WRuNi2Ge2 (P4mm)

This crystal was modelled from WPdNi2Ge2 (P4mm; itself made from PdNiGe by substitution) by replacing Pd by Ru.

How was it computed?
r2SCAN: meta-GGA DFT (our DFT code), gave the structure
HSE06: hybrid DFT (our DFT code), relaxed for itself

Computing times, on virtual CPUs of a shared Intel Xeon server
Method | k-points | One run
r2SCAN (our DFT code) | 10×10×6 | 2.1 min on 2 CPUs
HSE06 (our DFT code) | 8×8×5 | 1.8 min on 6 CPUs
HISS (our DFT code) | 8×8×5 | 2.6 min on 6 CPUs
PBEsol+DMFT (w2dynamics) | 16×16×8 | not given
One run is the wall time to compute the 6-atom cell from scratch, at fixed geometry with those k-points, plus any analysis of its bands, orbitals and charges, which differs between methods. DMFT's k-points and times are for primitive cells, which can have fewer atoms, and one run covers its bands and all the iterations of its loop.

A machine-learned potential finds that this structure, once disturbed, distorts and gains at least 45 meV per atom. r2SCAN tends to overstate a metal's moments. HSE06 tends to make a metal's bands too wide and its moments too large, so a GGA is often nearer to measurement. The density of states is a broadened average over interpolated bands, and can be 20% or more from the value at the Fermi level itself. Bulk WRuNi2Ge2 was computed with parallel spins. At its relaxed geometry under PBEsol, one antiparallel start ends within 15 meV per magnetic atom, so the true order is left open. That test may not hold for r2SCAN, which finds much larger moments.

Where are the atoms?
data_WRuNi2Ge2
_symmetry_space_group_name_H-M 'P4mm'
_symmetry_Int_Tables_number 99
_cell_length_a 3.574
_cell_length_b 3.574
_cell_length_c 6.246
_cell_angle_alpha 90
_cell_angle_beta 90
_cell_angle_gamma 90
loop_
_atom_site_label
_atom_site_fract_x
_atom_site_fract_y
_atom_site_fract_z
Ni1 0 0.5 0.9985
Ge1 0.5 0.5 0.2501
Ge2 0 0 0.7482
Ru1 0 0 0.353
W1 0.5 0.5 0.6518

What is known of its stability?
At 0 K, the machine-learned potential PET-OMat-S finds it unstable, with imaginary vibration in a supercell of 48 atoms (down to 74i cm⁻¹). In r2SCAN it is unstable against its elements.

What does the calculation predict?
Property | Method and value
Formation energy (eV/atom) | r2SCAN gives 0.024, HSE06 gives −0.053
Spin moment per atom (μB) | r2SCAN gives 0.26, HSE06 gives 0.34
Volume per atom (Å³) | r2SCAN gives 13.30, HSE06 gives 13.28
Density of states at E_F (states/eV per atom) | r2SCAN gives 0.69, HSE06 gives 0.23

It has no band gap in r2SCAN, and the states at the Fermi level are mainly Ni d, Ru d and W d. It has none in HSE06 or HISS either. OptPBE-vdW in the program VASP disagrees on the density of states at E_F, giving 1.00 states/eV per atom. PBEsol in our DFT code disagrees on the density of states at E_F, giving 0.98 states/eV per atom. Dynamical mean-field theory (PBEsol+DMFT in w2dynamics; U = 8.5 eV and J = 0.93 eV on Ni d; U = 4.7 eV and J = 0.62 eV on Ru d) describes the paramagnet at 600 K. Such results depend on U and J. The paramagnet is a Fermi liquid. It has a mass enhancement of 1.4 and no large unscreened d moment.